Computed properties of PbSnC2 (P-4m2)

This crystal was derived from PbSiC2 (P-4m2; itself made from SiC by substitution) by replacing Si by Sn.

GPAW relaxed the cell in PBEsol, with GPAW's PBE PAW data sets, plane waves to 550 eV, Gaussian smearing of 0.02 eV. That geometry also served for the hybrid HSE06+D3(BJ) (VASP). A copy was also relaxed with the machine-learned potential PET-OMAD-S and optB88-vdW (VASP).

Computing times, on virtual CPUs of a shared server
Method | k-points | One run
PBEsol (GPAW) | 8×8×6 | 37 s on 2 CPUs
optB88-vdW (VASP) | 8×8×6 | not given
HSE06+D3(BJ) (VASP) | 5×5×3 | not given
PET-OMAD-S | n/a | under 1 s on 1 CPU
One run is the wall time to compute the 4-atom cell from scratch, at fixed geometry with those k-points, plus any analysis of its bands, orbitals and charges, which differs between methods.

Spin-orbit coupling is left out of the properties listed below, though the crystal holds Pb. The formation energy's elemental references include diamond-cubic C.

The crystal is tetragonal (P-4m2). Its primitive cell in POSCAR format:
PbSnC2
1.0
3.6335 0 0
0 3.6335 0
0 0 5.1435
C Sn Pb
2 1 1
Direct
0.5 0 0.7638
0 0.5 0.2362
0 0 0
0.5 0.5 0.5

Sn has 4 C at 2.19 Å; Pb has 4 C at 2.27 Å.

At 0 K, PBEsol finds no imaginary vibration at the zone centre. In PBEsol it is unstable against its elements.

Band gap (eV): PBEsol gives 0.00, HSE06+D3(BJ) gives 0.51, optB88-vdW gives 0.00
Formation energy (eV/atom): PBEsol gives 1.086, PET-OMAD-S gives 1.126, optB88-vdW gives 1.074
Volume per atom (Å³): PBEsol gives 16.98, PET-OMAD-S gives 17.03, optB88-vdW gives 17.74
Bulk modulus (GPa): PBEsol gives 117, PET-OMAD-S gives 113
Shear modulus (GPa): PET-OMAD-S gives 65
Debye temperature from elasticity (K): PET-OMAD-S gives 355
Highest TO phonon at Γ (cm⁻¹): PBEsol gives 592, PET-OMAD-S gives 584, optB88-vdW gives 561

It has no band gap in PBEsol.